Relaxed structures: Se5S3

Hydrostatic pressure was applied to Se5S3. The atoms and the lattice relaxed at each pressure.

Se5S3 (P1), relaxed in LDA (VASP):
8
Lattice="5.1319 0.0097 -0.0758 -2.5032 -4.2498 -4.4178 2.6464 4.2731 -4.5121" pbc="T T T"
Se 1.184 -0.929 -7.47
Se 1.164 0.971 -5.854
S 4.246 0.937 -5.342
Se 1.559 -3.352 -5.223
Se 4.108 -0.861 -3.824
S 6.789 3.391 -3.78
S 0.977 -0.904 -3.031
Se 1.072 0.879 -1.499

Se5S3 (P1), at 2 GPa, relaxed in HSE06+D3 (VASP):
8
Lattice="5.2527 -0.0014 -0.0585 -2.5712 -4.0551 -4.7329 2.6804 4.0557 -4.7922" pbc="T T T"
Se 1.145 -0.87 -7.936
Se 1.13 0.89 -6.29
S 4.382 0.862 -5.632
Se 1.636 -3.246 -5.519
Se 4.23 -0.805 -4.1
S 6.985 3.22 -4.025
S 0.919 -0.856 -3.184
Se 1.021 0.8 -1.648

Se5S3 (P1), at 2 GPa, relaxed in rVV10 (our DFT code):
8
Lattice="5.2118 0.0209 -0.0457 -2.5788 -4.1281 -4.6832 2.6644 4.1335 -4.7333" pbc="T T T"
Se 1.168 -0.902 -7.868
Se 1.137 0.976 -6.161
S 4.276 0.951 -5.6
Se 1.553 -3.265 -5.505
Se 4.131 -0.835 -4.002
S 6.898 3.279 -3.889
S 0.949 -0.917 -3.235
Se 1.077 0.818 -1.59

Se5S3 (P1), at 2 GPa, relaxed in r2SCAN+D3(BJ) (our DFT code):
8
Lattice="5.2185 0.0237 -0.0376 -2.5939 -3.9258 -4.8488 2.6622 3.9205 -4.8816" pbc="T T T"
Se 1.135 -0.841 -8.127
Se 1.107 0.894 -6.386
S 4.31 0.885 -5.76
Se 1.576 -3.117 -5.663
Se 4.151 -0.77 -4.139
S 6.944 3.129 -4.028
S 0.897 -0.864 -3.303
Se 1.028 0.759 -1.665

Se5S3 (P1), at 4 GPa, relaxed in HSE06+D3 (VASP):
8
Lattice="5.132 0.0075 -0.055 -2.5224 -3.8741 -4.6888 2.6247 3.8716 -4.7416" pbc="T T T"
Se 1.147 -0.85 -7.879
Se 1.132 0.879 -6.201
S 4.249 0.856 -5.595
Se 1.555 -3.077 -5.499
Se 4.094 -0.783 -4.031
S 6.8 3.067 -3.948
S 0.926 -0.847 -3.183
Se 1.034 0.775 -1.606

Se5S3 (P1), at 4 GPa, relaxed in rVV10 (our DFT code):
8
Lattice="5.1347 0.0268 -0.0409 -2.5512 -3.9245 -4.7265 2.6263 3.9221 -4.7649" pbc="T T T"
Se 1.17 -0.868 -7.934
Se 1.133 0.957 -6.192
Se 1.499 -3.098 -5.572
S 4.19 0.935 -5.649
Se 4.036 -0.805 -4.021
S 6.785 3.108 -3.879
S 0.943 -0.899 -3.287
Se 1.083 0.767 -1.595

Se5S3 (P1), at 4 GPa, relaxed in r2SCAN+D3(BJ) (our DFT code):
8
Lattice="5.1179 0.0276 -0.0353 -2.5505 -3.7519 -4.8384 2.6133 3.7433 -4.8658" pbc="T T T"
Se 1.135 -0.819 -8.129
Se 1.103 0.87 -6.351
S 4.197 0.858 -5.759
Se 1.512 -2.958 -5.675
Se 4.042 -0.753 -4.099
S 6.788 2.981 -3.995
S 0.906 -0.842 -3.313
Se 1.039 0.738 -1.638

Se5S3 (P1), at 4 GPa, relaxed in LDA (VASP):
8
Lattice="4.975 0.0396 -0.0636 -2.4598 -3.8256 -4.5088 2.5785 3.8281 -4.5738" pbc="T T T"
Se 1.19 -0.852 -7.584
Se 1.157 0.966 -5.907
Se 1.434 -3 -5.36
S 4.067 0.955 -5.436
Se 3.908 -0.785 -3.885
S 6.567 3.039 -3.727
S 0.961 -0.897 -3.171
Se 1.09 0.743 -1.514

Se5S3 (P1), at 6 GPa, relaxed in HSE06+D3 (VASP):
8
Lattice="5.0524 0.013 -0.0502 -2.4922 -3.7088 -4.704 2.5845 3.7015 -4.7483" pbc="T T T"
Se 1.145 -0.826 -7.918
Se 1.127 0.857 -6.198
S 4.157 0.834 -5.621
Se 1.5 -2.93 -5.534
Se 4.003 -0.76 -4.013
S 6.677 2.93 -3.926
S 0.928 -0.827 -3.212
Se 1.042 0.744 -1.588

Se5S3 (P1), at 6 GPa, relaxed in rVV10 (our DFT code):
8
Lattice="5.0744 0.0322 -0.0359 -2.5311 -3.7376 -4.7919 2.5951 3.7299 -4.8212" pbc="T T T"
Se 1.166 -0.838 -8.06
Se 1.122 0.917 -6.262
Se 1.455 -2.936 -5.659
S 4.119 0.898 -5.729
Se 3.968 -0.772 -4.043
S 6.693 2.955 -3.907
S 0.943 -0.863 -3.337
Se 1.087 0.736 -1.598

Se5S3 (P1), at 6 GPa, relaxed in r2SCAN+D3(BJ) (our DFT code):
8
Lattice="5.0453 0.0314 -0.0337 -2.5189 -3.6316 -4.8232 2.5781 3.6211 -4.848" pbc="T T T"
Se 1.138 -0.803 -8.121
Se 1.101 0.851 -6.318
S 4.116 0.836 -5.753
Se 1.465 -2.847 -5.672
Se 3.965 -0.739 -4.063
S 6.676 2.881 -3.965
S 0.912 -0.822 -3.313
Se 1.046 0.726 -1.615

Se5S3 (P1), at 6 GPa, relaxed in LDA (VASP):
8
Lattice="4.9251 0.0464 -0.0492 -2.455 -3.553 -4.685 2.5435 3.5448 -4.7269" pbc="T T T"
Se 1.175 -0.806 -7.91
Se 1.133 0.889 -6.114
Se 1.382 -2.763 -5.569
S 3.993 0.877 -5.642
Se 3.839 -0.736 -3.957
S 6.489 2.817 -3.83
S 0.954 -0.828 -3.287
Se 1.09 0.703 -1.537

Se5S3 (P1), at 8 GPa, relaxed in HSE06+D3 (VASP):
8
Lattice="4.9911 0.0182 -0.0446 -2.4714 -3.5894 -4.7058 2.5523 3.5804 -4.7433" pbc="T T T"
Se 1.144 -0.807 -7.932
Se 1.121 0.839 -6.182
S 4.086 0.815 -5.626
Se 1.452 -2.819 -5.546
Se 3.93 -0.745 -3.988
S 6.585 2.834 -3.902
S 0.925 -0.811 -3.224
Se 1.045 0.729 -1.574

Se5S3 (P1), at 8 GPa, relaxed in rVV10 (our DFT code):
8
Lattice="5.024 0.0349 -0.0334 -2.511 -3.6183 -4.8097 2.5693 3.6077 -4.8343" pbc="T T T"
Se 1.165 -0.821 -8.108
Se 1.121 0.889 -6.275
S 4.063 0.866 -5.761
Se 1.42 -2.825 -5.682
Se 3.912 -0.756 -4.034
S 6.615 2.857 -3.909
S 0.945 -0.836 -3.353
Se 1.089 0.723 -1.586

Se5S3 (P1), at 8 GPa, relaxed in r2SCAN+D3(BJ) (our DFT code):
8
Lattice="4.9874 0.0362 -0.0316 -2.4959 -3.5436 -4.8054 2.5504 3.5309 -4.8264" pbc="T T T"
Se 1.138 -0.793 -8.103
Se 1.099 0.835 -6.283
Se 1.426 -2.762 -5.66
S 4.051 0.821 -5.74
Se 3.899 -0.726 -4.027
S 6.589 2.809 -3.936
S 0.914 -0.805 -3.31
Se 1.052 0.716 -1.595

Se5S3 (P1), at 8 GPa, relaxed in LDA (VASP):
8
Lattice="4.8824 0.0492 -0.0434 -2.4414 -3.4573 -4.6888 2.5185 3.4462 -4.7227" pbc="T T T"
Se 1.173 -0.797 -7.93
Se 1.127 0.866 -6.11
S 3.939 0.851 -5.653
Se 1.347 -2.675 -5.572
Se 3.785 -0.719 -3.93
S 6.42 2.734 -3.81
S 0.954 -0.803 -3.293
Se 1.094 0.696 -1.522
